Relaxed structures: HfSiS

In HfSiS, a fraction x of the S atoms was replaced by Te. Every composition used one cell of 12 atoms with 4 of these sites, and the atoms and the lattice relaxed.

Hf2Si2TeS (P4mm), relaxed in PBEsol (GPAW):
{"group": "P4mm", "cell": {"a": 3.543, "c": 8.9}, "sites": [["Hf", "1a", 0, 0, 0.7502], ["Hf", "1b", 0.5, 0.5, 0.2269], ["S", "1b", 0.5, 0.5, 0.6549], ["Si", "2c", 0, 0.5, 0.9918], ["Te", "1a", 0, 0, 0.3844]]}
